Crystal record: NiV3O6F2 (Amm2)

The starting structure is that of V2O3F (Amm2), with the V on one of its sites replaced by Ni.

Method
VASP relaxed the atoms and the lattice in PBE+U, with PBE PAW potentials (O, F, V_pv, Ni_pv), a 520 eV cutoff, Gaussian smearing of 0.05 eV, U = 3.25 eV on V d, U = 6.2 eV on Ni d and 2×5×5 k-points along the computed cell's own vectors. r2SCAN was run once at that geometry, with no U, from the same starting spins. The spins are collinear and spin–orbit coupling is left out, so no moment has an orbital part. An atom's moment is the part within a sphere round it, so the atoms' moments needn't add up to the cell's. In a test, such moments on V to Ni lay typically 0.2 to 0.4 μB from measured ordered moments. In a test, a search of spin orders like the one below ended with antiparallel spins for three in four known antiferromagnets, and with parallel ones for seven in eight ferromagnets.

Computing times, on virtual CPUs of a shared server
Method | k-points | Work | Runs | Total CPU time
PBE+U (VASP) | 2×5×5 | 1 cell of 24 atoms, relaxed | 19 | 65 h
r2SCAN (VASP) | 2×5×5 | 1 cell of 24 atoms, fixed geometry | 1 | 2.6 h
A total includes any relaxation, mostly from another method's geometry, and further runs for band edges, spin states, other properties or references, whose cells and meshes can differ.

The PBE+U formation energy is against the pure elements, each relaxed by the same method but with no U on V or Ni. It includes the fitted corrections of Wang et al. (2021) that the Materials Project uses: −0.687 eV for each O, −0.462 eV for each F, −1.700 eV for each V and −2.541 eV for each Ni. In a test on known compounds, such values lay typically 0.05 eV per atom from measured enthalpies, and over 0.18 in one case of ten. It doesn't show whether the crystal is stable against other compounds.

Structure
The crystal is orthorhombic, Amm2 (No. 38), with a = 12.266 Å, b = 6.257 Å, c = 6.794 Å. These and the sites are of the conventional cell, and the computed one has 24 atoms.

Element | Site | Position | Spin moment in PBE+U (μB) | Spin moment in r2SCAN (μB)
O | 4c | 0.2491, 0, 0.8151 | −0.01 | 0.00
O | 2a | 0, 0, 0.8015 | −0.07 | −0.07
O | 8f | 0.3828, 0.2065, 0.4986 | −0.06 | −0.06
O | 8f | 0.1179, 0.2939, 0.0064 | −0.05 | −0.05
O | 2b | 1/2, 0, 0.1940 | −0.08 | −0.09
F | 2b | 1/2, 0, 0.7989 | 0.00 | 0.01
F | 4c | 0.2503, 0, 0.1913 | 0.01 | 0.03
F | 2a | 0, 0, 0.2061 | 0.00 | 0.01
V | 4c | 0.3705, 0, 0.9910 | 1.17 | 1.23
V | 4c | 0.1274, 0, 0.9828 | 1.15 | 1.20
V | 2b | 1/2, 0, 0.4515 | 1.05 | 0.97
V | 2a | 0, 0, 0.5313 | 1.06 | 1.06
Ni | 4c | 0.2505, 0, 0.5181 | 1.79 | 1.64

Results
Property | Method and value
Net spin moment of the 24-atom cell | PBE+U gives 10.00 μB, r2SCAN gives 10.00 μB
Formation energy | PBE+U gives −2.397 eV/atom
Volume | PBE+U gives 10.86 Å³ per atom

In PBE+U the state given has parallel spins, and a gap at the computed k-points. Its spins started with sizes of 3 μB on V and 3 μB on Ni. The crystal was first relaxed from a start with parallel spins, and two other patterns of signs were then tried at that geometry. The first state is the one given. The nearest other had antiparallel spins that don't cancel, with a net moment of 2.00 μB for this cell, and lay 10 meV per atom of Ni or V above it. So small a difference leaves the true order open. The relaxation kept the symmetry of the atoms and their starting spins. Any distortions of under 0.02 Å were then averaged out.